Relaxed structures: RbCdSb

Biaxial strain was applied to RbCdSb in the (001) plane. Positive strain is tensile. Indices refer to the conventional cell of the ordered crystal (P4/nmm). The atoms and the rest of the lattice relaxed, so that the only stress is the imposed one.

RbCdSb (P4/nmm), relaxed in r2SCAN (VASP):
{"group": "P4/nmm", "origin": 2, "cell": {"a": 4.931, "c": 8.529}, "sites": [["Cd", "2a", 0.25, 0.75, 0], ["Rb", "2c", 0.25, 0.25, 0.3413], ["Sb", "2c", 0.25, 0.25, 0.8024]]}

RbCdSb (P4/nmm), relaxed in PBEsol (GPAW):
{"group": "P4/nmm", "origin": 2, "cell": {"a": 4.844, "c": 8.427}, "sites": [["Cd", "2a", 0.25, 0.75, 0], ["Rb", "2c", 0.25, 0.25, 0.3409], ["Sb", "2c", 0.25, 0.25, 0.801]]}

RbCdSb (P4/nmm), relaxed in optB88-vdW (VASP):
{"group": "P4/nmm", "origin": 2, "cell": {"a": 4.941, "c": 8.444}, "sites": [["Cd", "2a", 0.25, 0.75, 0], ["Rb", "2c", 0.25, 0.25, 0.3421], ["Sb", "2c", 0.25, 0.25, 0.7961]]}

RbCdSb (P4/nmm), relaxed in rSCAN (VASP):
{"group": "P4/nmm", "origin": 2, "cell": {"a": 4.936, "c": 8.548}, "sites": [["Cd", "2a", 0.25, 0.75, 0], ["Rb", "2c", 0.25, 0.25, 0.3406], ["Sb", "2c", 0.25, 0.25, 0.8027]]}

RbCdSb (P4/nmm), relaxed in LDA (SIESTA):
{"group": "P4/nmm", "origin": 2, "cell": {"a": 4.792, "c": 8.279}, "sites": [["Cd", "2a", 0.25, 0.75, 0], ["Rb", "2c", 0.25, 0.25, 0.3405], ["Sb", "2c", 0.25, 0.25, 0.7959]]}

RbCdSb (P4/nmm), -1.2% biaxial strain in the (001) plane, relaxed in r2SCAN (VASP):
{"group": "P4/nmm", "origin": 2, "cell": {"a": 4.872, "c": 8.616}, "sites": [["Cd", "2a", 0.25, 0.75, 0], ["Rb", "2c", 0.25, 0.25, 0.3433], ["Sb", "2c", 0.25, 0.25, 0.8016]]}

RbCdSb (P4/nmm), -1.2% biaxial strain in the (001) plane, relaxed in PBEsol (GPAW):
{"group": "P4/nmm", "origin": 2, "cell": {"a": 4.785, "c": 8.514}, "sites": [["Cd", "2a", 0.25, 0.75, 0], ["Rb", "2c", 0.25, 0.25, 0.3428], ["Sb", "2c", 0.25, 0.25, 0.8003]]}

RbCdSb (P4/nmm), -1.2% biaxial strain in the (001) plane, relaxed in rSCAN (VASP):
{"group": "P4/nmm", "origin": 2, "cell": {"a": 4.877, "c": 8.634}, "sites": [["Cd", "2a", 0.25, 0.75, 0], ["Rb", "2c", 0.25, 0.25, 0.3425], ["Sb", "2c", 0.25, 0.25, 0.802]]}

RbCdSb (P4/nmm), -1.2% biaxial strain in the (001) plane, relaxed in LDA (SIESTA):
{"group": "P4/nmm", "origin": 2, "cell": {"a": 4.735, "c": 8.354}, "sites": [["Cd", "2a", 0.25, 0.75, 0], ["Rb", "2c", 0.25, 0.25, 0.3426], ["Sb", "2c", 0.25, 0.25, 0.7951]]}

RbCdSb (P4/nmm), +1.2% biaxial strain in the (001) plane, relaxed in r2SCAN (VASP):
{"group": "P4/nmm", "origin": 2, "cell": {"a": 4.99, "c": 8.443}, "sites": [["Cd", "2a", 0.25, 0.75, 0], ["Rb", "2c", 0.25, 0.25, 0.3394], ["Sb", "2c", 0.25, 0.25, 0.8034]]}

RbCdSb (P4/nmm), +1.2% biaxial strain in the (001) plane, relaxed in PBEsol (GPAW):
{"group": "P4/nmm", "origin": 2, "cell": {"a": 4.901, "c": 8.342}, "sites": [["Cd", "2a", 0.25, 0.75, 0], ["Rb", "2c", 0.25, 0.25, 0.3391], ["Sb", "2c", 0.25, 0.25, 0.8019]]}

RbCdSb (P4/nmm), +1.2% biaxial strain in the (001) plane, relaxed in rSCAN (VASP):
{"group": "P4/nmm", "origin": 2, "cell": {"a": 4.995, "c": 8.464}, "sites": [["Cd", "2a", 0.25, 0.75, 0], ["Rb", "2c", 0.25, 0.25, 0.3388], ["Sb", "2c", 0.25, 0.25, 0.8037]]}

RbCdSb (P4/nmm), +1.2% biaxial strain in the (001) plane, relaxed in LDA (SIESTA):
{"group": "P4/nmm", "origin": 2, "cell": {"a": 4.85, "c": 8.192}, "sites": [["Cd", "2a", 0.25, 0.75, 0], ["Rb", "2c", 0.25, 0.25, 0.3385], ["Sb", "2c", 0.25, 0.25, 0.7967]]}

RbCdSb (P4/nmm), +2.4% biaxial strain in the (001) plane, relaxed in r2SCAN (VASP):
{"group": "P4/nmm", "origin": 2, "cell": {"a": 5.05, "c": 8.357}, "sites": [["Cd", "2a", 0.25, 0.75, 0], ["Rb", "2c", 0.25, 0.25, 0.3376], ["Sb", "2c", 0.25, 0.25, 0.8046]]}

RbCdSb (P4/nmm), +2.4% biaxial strain in the (001) plane, relaxed in PBEsol (GPAW):
{"group": "P4/nmm", "origin": 2, "cell": {"a": 4.96, "c": 8.257}, "sites": [["Cd", "2a", 0.25, 0.75, 0], ["Rb", "2c", 0.25, 0.25, 0.3373], ["Sb", "2c", 0.25, 0.25, 0.8032]]}

RbCdSb (P4/nmm), +2.4% biaxial strain in the (001) plane, relaxed in optB88-vdW (VASP):
{"group": "P4/nmm", "origin": 2, "cell": {"a": 5.06, "c": 8.28}, "sites": [["Cd", "2a", 0.25, 0.75, 0], ["Rb", "2c", 0.25, 0.25, 0.338], ["Sb", "2c", 0.25, 0.25, 0.7983]]}

RbCdSb (P4/nmm), +2.4% biaxial strain in the (001) plane, relaxed in rSCAN (VASP):
{"group": "P4/nmm", "origin": 2, "cell": {"a": 5.054, "c": 8.38}, "sites": [["Cd", "2a", 0.25, 0.75, 0], ["Rb", "2c", 0.25, 0.25, 0.337], ["Sb", "2c", 0.25, 0.25, 0.805]]}

RbCdSb (P4/nmm), +2.4% biaxial strain in the (001) plane, relaxed in LDA (SIESTA):
{"group": "P4/nmm", "origin": 2, "cell": {"a": 4.907, "c": 8.103}, "sites": [["Cd", "2a", 0.25, 0.75, 0], ["Rb", "2c", 0.25, 0.25, 0.336], ["Sb", "2c", 0.25, 0.25, 0.7977]]}

RbCdSb (P4/nmm), +2.4% biaxial strain in the (001) plane, other dimensions held, relaxed in r2SCAN (VASP):
{"group": "P4/nmm", "origin": 2, "cell": {"a": 5.05, "c": 8.529}, "sites": [["Cd", "2a", 0.25, 0.75, 0], ["Rb", "2c", 0.25, 0.25, 0.3358], ["Sb", "2c", 0.25, 0.25, 0.8069]]}

RbCdSb (P4/nmm), +2.4% biaxial strain in the (001) plane, other dimensions held, relaxed in PBEsol (GPAW):
{"group": "P4/nmm", "origin": 2, "cell": {"a": 4.96, "c": 8.428}, "sites": [["Cd", "2a", 0.25, 0.75, 0], ["Rb", "2c", 0.25, 0.25, 0.3353], ["Sb", "2c", 0.25, 0.25, 0.8057]]}

RbCdSb (P4/nmm), +2.4% biaxial strain in the (001) plane, other dimensions held, relaxed in rSCAN (VASP):
{"group": "P4/nmm", "origin": 2, "cell": {"a": 5.054, "c": 8.548}, "sites": [["Cd", "2a", 0.25, 0.75, 0], ["Rb", "2c", 0.25, 0.25, 0.3349], ["Sb", "2c", 0.25, 0.25, 0.8073]]}

RbCdSb (P4/nmm), +2.4% biaxial strain in the (001) plane, other dimensions held, relaxed in LDA (SIESTA):
{"group": "P4/nmm", "origin": 2, "cell": {"a": 4.907, "c": 8.278}, "sites": [["Cd", "2a", 0.25, 0.75, 0], ["Rb", "2c", 0.25, 0.25, 0.3349], ["Sb", "2c", 0.25, 0.25, 0.8002]]}
